Computed properties of La5Ag4Cu (P4/mmm)

The starting structure is a calculated one from the Alexandria database (agm003642640).

We optimised the atoms and lattice with plane-wave r2SCAN in our DFT code, keeping the symmetry. We then ran the hybrid HSE06 (our DFT code) on the result. For comparison we relaxed it with PBEsol (our DFT code) and the machine-learned potential PET-MAD-S 1.6.

Computing times, on virtual CPUs of a shared AMD EPYC server
Method | k-points | One run
r2SCAN (our DFT code) | 8×8×2 | 80 s on 1 CPU
r2SCAN (VASP) | 8×8×2 | not given
PBEsol (our DFT code) | 8×8×2 | 68 s on 1 CPU
r2SCAN+rVV10 (our DFT code) | 8×8×2 | 54 s on 1 CPU
HSE06 (our DFT code) | 8×8×2 | 2.6 min on 8 CPUs
HISS (our DFT code) | 8×8×2 | 59 s on 8 CPUs
PET-MAD-S 1.6 | n/a | under 1 s on 1 CPU
One run is the wall time to compute the 10-atom cell from scratch, at fixed geometry with those k-points, plus any analysis of its bands, orbitals and charges, which differs between methods.

HSE06 tends to make a metal's bands too wide and its moments too large, so a GGA is often nearer to measurement. The density of states is a broadened average over interpolated bands, and can be 20% or more from the value at the Fermi level itself.

Formation energy (eV/atom): r2SCAN gives −0.235, PBEsol gives −0.197, PET-MAD-S 1.6 gives −0.230
Volume per atom (Å³): r2SCAN gives 27.01, PBEsol gives 25.68, PET-MAD-S 1.6 gives 26.53
Bulk modulus (GPa): PBEsol gives 58, PET-MAD-S 1.6 gives 53
Density of states at E_F (states/eV per atom): r2SCAN gives 0.88, HSE06 gives 0.67, PBEsol gives 1.09
Shear modulus (GPa): PBEsol gives 16, PET-MAD-S 1.6 gives 9
Debye temperature from elasticity (K): PBEsol gives 165, PET-MAD-S 1.6 gives 121
Highest phonon at Γ (cm⁻¹): PBEsol gives 110, PET-MAD-S 1.6 gives 110

It has no band gap in r2SCAN. It has none in HSE06 or HISS either.

At 0 K, PBEsol finds no imaginary vibration at the zone centre, though PET-MAD-S 1.6 finds a vibration that is very soft or unstable.

The crystal is tetragonal (P4/mmm). Its primitive cell in fractional coordinates:
a, b, c = 3.752, 3.752, 19.191 Å; α, β, γ = 90°, 90°, 90°
Cu 0.5 0.5 0.5
Ag 0.5 0.5 0.1016
Ag 0.5 0.5 0.8984
Ag 0.5 0.5 0.3053
Ag 0.5 0.5 0.6947
La 0 0 0
La 0 0 0.2038
La 0 0 0.7962
La 0 0 0.409
La 0 0 0.591